Relaxed structures: Fe6PtPd

Shear strain was applied to Fe6PtPd between [100] and [001]. The strain is the decrease of the right angle between them, in hundredths of a radian. Only the atoms relaxed in the strained cells.

Fe6PtPd (P4/mmm), +1.2% shear strain between [100] and [001], spin-polarized, relaxed in PBEsol (VASP):
{"group": "P2/m", "cell": {"a": 3.67, "b": 3.67, "c": 7.353, "beta": 90.69}, "sites": [["Fe", "1e", 0.5, 0.5, 0], ["Fe", "1h", 0.5, 0.5, 0.5], ["Fe", "2m", 0.4999, 0, 0.2496], ["Fe", "2n", 0.0001, 0.5, 0.2496], ["Pd", "1a", 0, 0, 0], ["Pt", "1c", 0, 0, 0.5]]}

Fe6PtPd (P4/mmm), +2.4% shear strain between [100] and [001], spin-polarized, relaxed in PBEsol (VASP):
{"group": "P2/m", "cell": {"a": 3.67, "b": 3.67, "c": 7.353, "beta": 91.38}, "sites": [["Fe", "1e", 0.5, 0.5, 0], ["Fe", "1h", 0.5, 0.5, 0.5], ["Fe", "2m", 0.4998, 0, 0.2496], ["Fe", "2n", 0.0002, 0.5, 0.2496], ["Pd", "1a", 0, 0, 0], ["Pt", "1c", 0, 0, 0.5]]}

Fe6PtPd (P4/mmm), +3.6% shear strain between [100] and [001], spin-polarized, relaxed in PBEsol (VASP):
{"group": "P2/m", "cell": {"a": 3.67, "b": 3.67, "c": 7.354, "beta": 92.06}, "sites": [["Fe", "1e", 0.5, 0.5, 0], ["Fe", "1h", 0.5, 0.5, 0.5], ["Fe", "2m", 0.4998, 0, 0.2496], ["Fe", "2n", 0.0003, 0.5, 0.2496], ["Pd", "1a", 0, 0, 0], ["Pt", "1c", 0, 0, 0.5]]}
